Relaxed structures: ScBa2Cu3O7

In ScBa2Cu3O7 at 8 GPa, every Cu atom was replaced by Ni, Ag or Au. Each began in the structure of ScBa2Cu3O7, and the atoms and the lattice relaxed at 8 GPa within its symmetry.

ScBa2Cu3O7 (Pmmm), at 8 GPa, relaxed in PBEsol (VASP):
{"group": "Pmmm", "cell": {"a": 3.695, "b": 3.786, "c": 11.114}, "sites": [["Ba", "2t", 0.5, 0.5, 0.1849], ["Cu", "1a", 0, 0, 0], ["Cu", "2q", 0, 0, 0.3587], ["O", "1e", 0, 0.5, 0], ["O", "2q", 0, 0, 0.1663], ["O", "2r", 0, 0.5, 0.3849], ["O", "2s", 0.5, 0, 0.3857], ["Sc", "1h", 0.5, 0.5, 0.5]]}

ScBa2Ni3O7 (Pmmm), at 8 GPa, spin-polarized, relaxed in PBEsol (VASP):
{"group": "Pmmm", "cell": {"a": 3.696, "b": 3.701, "c": 11.034}, "sites": [["Ba", "2t", 0.5, 0.5, 0.182], ["Ni", "1a", 0, 0, 0], ["Ni", "2q", 0, 0, 0.3528], ["O", "1b", 0.5, 0, 0], ["O", "2q", 0, 0, 0.1701], ["O", "2r", 0, 0.5, 0.3844], ["O", "2s", 0.5, 0, 0.3853], ["Sc", "1h", 0.5, 0.5, 0.5]]}

ScBa2Ag3O7 (Pmmm), at 8 GPa, relaxed in PBEsol (VASP):
{"group": "Pmmm", "cell": {"a": 3.815, "b": 4.039, "c": 11.64}, "sites": [["Ag", "1a", 0, 0, 0], ["Ag", "2q", 0, 0, 0.3658], ["Ba", "2t", 0.5, 0.5, 0.1828], ["O", "1e", 0, 0.5, 0], ["O", "2q", 0, 0, 0.1717], ["O", "2r", 0, 0.5, 0.3882], ["O", "2s", 0.5, 0, 0.3957], ["Sc", "1h", 0.5, 0.5, 0.5]]}

ScBa2Au3O7 (Pmmm), at 8 GPa, relaxed in PBEsol (VASP):
{"group": "Pmmm", "cell": {"a": 3.811, "b": 4.099, "c": 11.988}, "sites": [["Au", "1a", 0, 0, 0], ["Au", "2q", 0, 0, 0.3661], ["Ba", "2t", 0.5, 0.5, 0.1766], ["O", "1e", 0, 0.5, 0], ["O", "2q", 0, 0, 0.1673], ["O", "2r", 0, 0.5, 0.3898], ["O", "2s", 0.5, 0, 0.3994], ["Sc", "1h", 0.5, 0.5, 0.5]]}
